Relaxed structures: SrIrNi

In SrIrNi, every Ir atom was replaced by Ru, Rh, Pd or Pt. Each began in the structure of SrIrNi, and the atoms and the lattice relaxed within its symmetry.

SrIrNi (Imma), relaxed in vdW-DF3-opt1 (Quantum ESPRESSO):
{"group": "Imma", "cell": {"a": 5.256, "b": 5.321, "c": 7.508}, "sites": [["Ir", "4c", 0.25, 0.25, 0.25], ["Ni", "4a", 0, 0, 0], ["Sr", "4e", 0, 0.25, 0.6239]]}

SrIrNi (Imma), relaxed in HISS (our DFT code):
{"group": "Imma", "cell": {"a": 5.083, "b": 5.439, "c": 7.677}, "sites": [["Ir", "4c", 0.25, 0.25, 0.25], ["Ni", "4a", 0, 0, 0], ["Sr", "4e", 0, 0.25, 0.6211]]}

SrRuNi (Imma), relaxed in PBEsol (our DFT code):
{"group": "Imma", "cell": {"a": 4.941, "b": 5.43, "c": 7.784}, "sites": [["Ni", "4a", 0, 0, 0], ["Ru", "4c", 0.25, 0.25, 0.25], ["Sr", "4e", 0, 0.25, 0.6238]]}

SrRuNi (Imma), relaxed in vdW-DF3-opt1 (Quantum ESPRESSO):
{"group": "Imma", "cell": {"a": 4.955, "b": 5.44, "c": 7.803}, "sites": [["Ni", "4a", 0, 0, 0], ["Ru", "4c", 0.25, 0.25, 0.25], ["Sr", "4e", 0, 0.25, 0.6237]]}

SrRuNi (Imma), relaxed in HISS (our DFT code):
{"group": "Imma", "cell": {"a": 4.834, "b": 5.507, "c": 8.023}, "sites": [["Ni", "4a", 0, 0, 0], ["Ru", "4c", 0.25, 0.25, 0.25], ["Sr", "4e", 0, 0.25, 0.6197]]}

SrRuNi (Imma), relaxed in HSE06 (our DFT code):
{"group": "Imma", "cell": {"a": 4.889, "b": 5.512, "c": 7.969}, "sites": [["Ni", "4a", 0, 0, 0], ["Ru", "4c", 0.25, 0.25, 0.25], ["Sr", "4e", 0, 0.25, 0.6208]]}

SrRhNi (Imma), relaxed in vdW-DF3-opt1 (Quantum ESPRESSO):
{"group": "Imma", "cell": {"a": 5.205, "b": 5.409, "c": 7.408}, "sites": [["Ni", "4d", 0.25, 0.25, 0.75], ["Rh", "4b", 0, 0, 0.5], ["Sr", "4e", 0, 0.25, 0.1245]]}

SrRhNi (Imma), relaxed in HISS (our DFT code):
{"group": "Imma", "cell": {"a": 5.222, "b": 5.428, "c": 7.426}, "sites": [["Ni", "4d", 0.25, 0.25, 0.75], ["Rh", "4b", 0, 0, 0.5], ["Sr", "4e", 0, 0.25, 0.123]]}

SrRhNi (Imma), relaxed in HSE06 (our DFT code):
{"group": "Imma", "cell": {"a": 5.225, "b": 5.427, "c": 7.478}, "sites": [["Ni", "4d", 0.25, 0.25, 0.75], ["Rh", "4b", 0, 0, 0.5], ["Sr", "4e", 0, 0.25, 0.1242]]}

SrPdNi (Imma), relaxed in PBEsol (our DFT code):
{"group": "Imma", "cell": {"a": 5.198, "b": 5.516, "c": 7.484}, "sites": [["Ni", "4d", 0.25, 0.25, 0.75], ["Pd", "4b", 0, 0, 0.5], ["Sr", "4e", 0, 0.25, 0.1213]]}

SrPdNi (Imma), relaxed in vdW-DF3-opt1 (Quantum ESPRESSO):
{"group": "Imma", "cell": {"a": 5.201, "b": 5.543, "c": 7.497}, "sites": [["Ni", "4d", 0.25, 0.25, 0.75], ["Pd", "4b", 0, 0, 0.5], ["Sr", "4e", 0, 0.25, 0.1209]]}

SrPdNi (Imma), relaxed in HISS (our DFT code):
{"group": "Imma", "cell": {"a": 5.285, "b": 5.568, "c": 7.558}, "sites": [["Ni", "4d", 0.25, 0.25, 0.75], ["Pd", "4b", 0, 0, 0.5], ["Sr", "4e", 0, 0.25, 0.1202]]}

SrPdNi (Imma), relaxed in HSE06 (our DFT code):
{"group": "Imma", "cell": {"a": 5.286, "b": 5.575, "c": 7.577}, "sites": [["Ni", "4d", 0.25, 0.25, 0.75], ["Pd", "4b", 0, 0, 0.5], ["Sr", "4e", 0, 0.25, 0.1206]]}

SrPtNi (Imma), relaxed in r2SCAN (our DFT code):
{"group": "Imma", "cell": {"a": 5.291, "b": 5.534, "c": 7.484}, "sites": [["Ni", "4d", 0.25, 0.25, 0.75], ["Pt", "4b", 0, 0, 0.5], ["Sr", "4e", 0, 0.25, 0.1227]]}

SrPtNi (Imma), relaxed in vdW-DF3-opt1 (Quantum ESPRESSO):
{"group": "Imma", "cell": {"a": 5.258, "b": 5.496, "c": 7.435}, "sites": [["Ni", "4d", 0.25, 0.25, 0.75], ["Pt", "4b", 0, 0, 0.5], ["Sr", "4e", 0, 0.25, 0.1226]]}

SrPtNi (Imma), relaxed in HISS (our DFT code):
{"group": "Imma", "cell": {"a": 5.335, "b": 5.481, "c": 7.475}, "sites": [["Ni", "4d", 0.25, 0.25, 0.75], ["Pt", "4b", 0, 0, 0.5], ["Sr", "4e", 0, 0.25, 0.123]]}

SrPtNi (Imma), relaxed in HSE06 (our DFT code):
{"group": "Imma", "cell": {"a": 5.336, "b": 5.501, "c": 7.494}, "sites": [["Ni", "4d", 0.25, 0.25, 0.75], ["Pt", "4b", 0, 0, 0.5], ["Sr", "4e", 0, 0.25, 0.1231]]}
